Relaxed structures: CdZn2STe2

One point defect at a time was put into CdZn2STe2: Zn vacancy; Te vacancy; Cu interstitial. The perfect cell has 24 atoms. Its lattice was held, and the atoms relaxed.

CdZn2STe2 (C222), relaxed in r2SCAN:
{"group": "C222", "cell": {"a": 4.225, "b": 7.238, "c": 9.704}, "sites": [["Cd", "2b", 0, 0.5, 0], ["S", "2c", 0, 0.5, 0.5], ["Te", "4k", 0.25, 0.25, 0.1947], ["Zn", "4k", 0.25, 0.25, 0.6373]]}

CdZn2STe2 (C222), relaxed in r2SCAN+D4:
{"group": "C222", "cell": {"a": 4.203, "b": 7.201, "c": 9.672}, "sites": [["Cd", "2b", 0, 0.5, 0], ["S", "2c", 0, 0.5, 0.5], ["Te", "4k", 0.25, 0.25, 0.1948], ["Zn", "4k", 0.25, 0.25, 0.6371]]}

A neutral Zn vacancy in CdZn2STe2 (C222), 24-atom cell, relaxed in r2SCAN:
23
Lattice="4.2246 7.2375 0 -4.2246 7.2375 0 4.2246 0 9.7039" pbc="T T T"
Cd 2.192 7.272 0.022
Cd -0.08 10.822 0.022
Te -1.056 5.428 1.743
Te 3.168 5.428 1.935
Te 1.056 9.047 1.944
Te 1.056 1.809 1.968
Zn 0.97 5.46 3.534
Zn 1.143 12.634 3.534
Zn -1.071 8.966 3.656
Zn 3.183 9.128 3.656
S -0.053 3.745 4.808
S 2.165 14.349 4.808
S 2.101 7.248 4.865
S 0.011 10.845 4.865
Zn 3.168 12.666 6.07
Zn 3.168 5.428 6.156
Zn 1.056 9.047 6.259
Te 3.073 1.83 7.766
Te 1.032 5.407 7.811
Te 5.305 5.449 7.811
Te 3.264 9.027 7.766
Cd 4.252 3.527 9.638
Cd 2.085 7.329 9.638

A neutral Zn vacancy in CdZn2STe2 (C222), 24-atom cell, relaxed in PBEsol:
23
Lattice="4.199 7.1656 0 -4.199 7.1656 0 4.199 0 9.5513" pbc="T T T"
Cd 2.205 7.208 0.008
Cd -0.106 10.706 0.008
Te -1.05 5.374 1.734
Te 1.05 1.791 1.936
Te 3.149 5.374 1.909
Te 1.05 8.957 1.916
Zn 0.969 5.398 3.492
Zn 1.131 12.516 3.492
Zn -1.053 8.871 3.606
Zn 3.153 9.043 3.606
S -0.023 3.678 4.767
S 2.082 7.172 4.788
S 0.017 10.742 4.788
S 2.123 14.236 4.767
Zn 3.149 12.54 5.967
Zn 3.149 5.374 6.057
Zn 1.05 8.957 6.185
Te 2.994 1.831 7.586
Te 3.304 8.917 7.586
Te 1.022 5.371 7.693
Te 5.276 5.377 7.693
Cd 4.187 3.472 9.478
Cd 2.111 7.276 9.478

A neutral Zn vacancy in CdZn2STe2 (C222), 24-atom cell, relaxed in r2SCAN+D4:
23
Lattice="4.2027 7.2014 0 -4.2027 7.2014 0 4.2027 0 9.6722" pbc="T T T"
Cd 2.181 7.237 0.017
Cd -0.079 10.766 0.017
Te -1.051 5.401 1.741
Te 3.152 5.401 1.928
Te 1.051 9.002 1.94
Te 1.051 1.8 1.958
Zn 0.965 5.427 3.526
Zn 1.136 12.577 3.526
Zn -1.068 8.923 3.652
Zn 3.169 9.081 3.652
S -0.039 3.714 4.804
S 2.088 7.21 4.848
S 0.013 10.793 4.848
S 2.14 14.289 4.804
Zn 3.152 12.602 6.049
Zn 3.152 5.401 6.135
Zn 1.051 9.002 6.24
Te 3.038 1.823 7.723
Te 3.267 8.979 7.723
Te 1.025 5.39 7.789
Te 5.279 5.412 7.789
Cd 4.214 3.501 9.603
Cd 2.09 7.301 9.603

A neutral Te vacancy in CdZn2STe2 (C222), 24-atom cell, relaxed in r2SCAN:
23
Lattice="4.2246 7.2375 0 -4.2246 7.2375 0 4.2246 0 9.7039" pbc="T T T"
Cd 0.383 3.053 0.468
Cd -2.496 7.804 0.468
Te -1.056 5.428 1.656
Te 1.056 9.047 1.723
Te 3.168 5.428 1.806
Zn 0.99 5.539 3.36
Zn 1.122 12.555 3.36
Zn -0.598 8.786 3.769
Zn 2.71 9.308 3.769
S 0.011 3.579 4.691
S -2.124 7.277 4.691
S 1.967 7.272 4.826
S 0.146 10.822 4.826
Zn 5.281 9.047 6.033
Zn 3.168 12.666 6.15
Zn 3.168 5.428 6.367
Zn 1.056 9.047 6.42
Te 3.048 2.02 7.788
Te 5.351 5.183 7.818
Te 0.985 5.673 7.818
Te 3.288 8.836 7.788
Cd 6.347 7.197 9.479
Cd 4.214 10.897 9.479

A neutral Te vacancy in CdZn2STe2 (C222), 24-atom cell, relaxed in PBEsol:
23
Lattice="4.199 7.1656 0 -4.199 7.1656 0 4.199 0 9.5513" pbc="T T T"
Cd 0.433 3.052 0.449
Cd -2.533 7.696 0.449
Te -1.05 5.374 1.605
Te 1.05 8.957 1.673
Te 3.149 5.374 1.783
Zn 0.969 5.497 3.313
Zn 1.131 12.417 3.313
Zn -0.553 8.631 3.721
Zn 2.653 9.283 3.721
S 0.009 3.578 4.637
S -2.109 7.17 4.637
S 1.95 7.206 4.753
S 0.149 10.708 4.753
Zn 5.249 8.957 5.925
Zn 3.149 12.54 6.039
Zn 3.149 5.374 6.26
Zn 1.05 8.957 6.319
Te 3.021 2.045 7.668
Te 5.326 5.102 7.715
Te 0.972 5.646 7.715
Te 3.277 8.704 7.668
Cd 6.339 7.129 9.316
Cd 4.158 10.785 9.316

A neutral Te vacancy in CdZn2STe2 (C222), 24-atom cell, relaxed in r2SCAN+D4:
23
Lattice="4.2027 7.2014 0 -4.2027 7.2014 0 4.2027 0 9.6722" pbc="T T T"
Cd 0.387 3.042 0.485
Cd -2.489 7.76 0.485
Te -1.051 5.401 1.652
Te 1.051 9.002 1.721
Te 3.152 5.401 1.797
Zn 0.989 5.507 3.355
Zn 1.112 12.496 3.355
Zn -0.624 8.762 3.74
Zn 2.725 9.242 3.74
S 0.02 3.56 4.675
S -2.121 7.242 4.675
S 1.975 7.225 4.811
S 0.126 10.778 4.811
Zn 5.253 9.002 6.021
Zn 3.152 12.602 6.133
Zn 3.152 5.401 6.318
Zn 1.051 9.002 6.393
Te 3.034 2.019 7.769
Te 5.317 5.151 7.793
Te 0.987 5.651 7.793
Te 3.27 8.783 7.769
Cd 6.312 7.16 9.442
Cd 4.195 10.844 9.442

A neutral Cu interstitial in CdZn2STe2 (C222), 24-atom cell, relaxed in r2SCAN:
25
Lattice="4.2246 7.2375 0 -4.2246 7.2375 0 4.2246 0 9.7039" pbc="T T T"
Cd -2.55 7.32 0.044
Cd -0.157 3.572 0.13
Cd 1.958 7.127 0.136
Cd -0.104 10.87 0.144
Te -1.036 5.578 1.831
Te 1.121 9.065 1.916
Te 1.188 1.954 2.065
Te 3.285 5.488 2.059
Zn 1.081 5.313 3.496
Zn 3.228 9.071 3.53
Zn -0.916 8.925 3.653
Zn 1.22 12.631 3.656
S 2.183 7.318 4.839
S 4.127 10.953 4.819
S 0.115 10.708 4.927
S -2.047 7.235 4.968
Zn 1.249 9.069 6.168
Zn 5.47 9.354 6.249
Zn 3.24 12.712 6.17
Cu 2.958 3.892 6.666
Zn 3.369 6.485 6.687
Te 1.134 5.258 7.816
Te 5.421 5.278 7.904
Te 3.31 8.951 7.858
Te 3.469 1.538 8.002

A neutral Cu interstitial in CdZn2STe2 (C222), 24-atom cell, relaxed in PBEsol:
25
Lattice="4.199 7.1656 0 -4.199 7.1656 0 4.199 0 9.5513" pbc="T T T"
Cd -0.496 3.472 0.111
Cd -2.569 7.15 0.082
Cd -0.702 10.846 0.132
Cd 1.384 7.106 0.16
Te 1.174 9.279 1.825
Te 1.302 2.042 1.9
Te -0.916 5.552 1.857
Te 3.353 5.747 1.98
Zn 3.301 8.86 3.386
Zn 1.242 5.281 3.469
Zn -0.806 8.819 3.556
Zn 1.195 12.463 3.611
S 0.095 3.604 4.727
S 2.113 7.27 4.741
S -1.984 7.163 4.845
S 0.102 10.629 4.88
Zn 3.323 12.575 6.01
Zn 1.245 8.989 6.129
Zn 5.532 9.259 6.163
Zn 3.346 6.353 6.52
Cu 3.212 3.872 6.85
Te 3.384 8.749 7.734
Te 3.396 1.378 7.846
Te 1.137 5.119 7.753
Te 5.499 5.078 7.803

A neutral Cu interstitial in CdZn2STe2 (C222), 24-atom cell, relaxed in r2SCAN+D4:
25
Lattice="4.2027 7.2014 0 -4.2027 7.2014 0 4.2027 0 9.6722" pbc="T T T"
Cd -0.246 3.544 0.124
Cd 1.839 7.09 0.132
Cd -2.611 7.286 0.056
Cd -0.178 10.825 0.142
Te -1.011 5.583 1.821
Te 1.136 9.063 1.905
Te 3.293 5.516 2.039
Te 1.211 1.997 2.052
Zn 1.103 5.257 3.47
Zn 3.242 9.003 3.515
Zn -0.888 8.866 3.637
Zn 1.233 12.556 3.647
S 2.18 7.275 4.818
S 4.109 10.896 4.804
S 0.123 10.659 4.905
S -2.034 7.206 4.951
Zn 1.254 9.024 6.146
Zn 5.442 9.338 6.241
Zn 3.243 12.664 6.151
Cu 2.992 3.858 6.686
Zn 3.362 6.439 6.66
Te 1.142 5.215 7.796
Te 3.301 8.886 7.84
Te 5.404 5.212 7.871
Te 3.456 1.484 7.977
